Crystal record: Fe8Al (I4/mmm)

The starting structure is a calculated one from the Alexandria database (agm005548616).

We optimised the atoms and lattice with plane-wave PBEsol in Quantum ESPRESSO, keeping the symmetry. We then ran r2SCAN-L (VASP) on the result. For comparison we relaxed it with the machine-learned potential PET-OMat-S and r2SCAN (VASP).

Computing times, on virtual CPUs of a shared Intel Xeon server
Method | k-points | One run
PBEsol (Quantum ESPRESSO) | 12×12×12 | 4.6 min on 16 CPUs
r2SCAN-L (VASP) | 12×12×12 | not given
r2SCAN (VASP) | 12×12×12 | not given
PET-OMat-S | n/a | under 1 s on 1 CPU
One run is the wall time to compute the 9-atom cell from scratch, at fixed geometry with those k-points, plus any analysis of its bands, orbitals and charges, which differs between methods.

r2SCAN-L is an orbital-free form of r2SCAN, which takes the density's Laplacian in place of the kinetic energy density. The density of states is a broadened average over interpolated bands, and can be 20% or more from the value at the Fermi level itself. Bulk Fe8Al was computed with parallel spins. At its relaxed geometry under PBEsol, one antiparallel start ends about 155 meV per magnetic atom higher, and no other order was tried.

Property | Method and value
Formation energy (eV/atom) | PBEsol gives −0.075, PET-OMat-S gives −0.086
Spin moment per atom (μB) | PBEsol gives 1.79, r2SCAN-L gives 1.88, r2SCAN gives 2.28
Volume per atom (Å³) | PBEsol gives 11.05, PET-OMat-S gives 11.59
Bulk modulus (GPa) | PET-OMat-S gives 136
Density of states at E_F (states/eV per atom) | PBEsol gives 0.97, r2SCAN-L gives 0.89, r2SCAN gives 0.67

It has no band gap in PBEsol, and the states at the Fermi level are mainly Fe d.

At 0 K, PET-OMat-S finds no imaginary vibration in a supercell of 18 atoms.

The crystal is tetragonal (I4/mmm). Its primitive cell in POSCAR format:
Fe8Al
1.0
0 0 -2.8027
4.212 -4.212 -1.4013
-4.212 -4.212 1.4013
Al Fe
1 8
Direct
0 0 0
0.6709 0 0.3417
0.3291 0 0.6583
0.3291 0.3417 0
0.6709 0.6583 0
0.6685 0.3315 0.6685
0.3315 0.6685 0.3315
0 0.6685 0.6685
0 0.3315 0.3315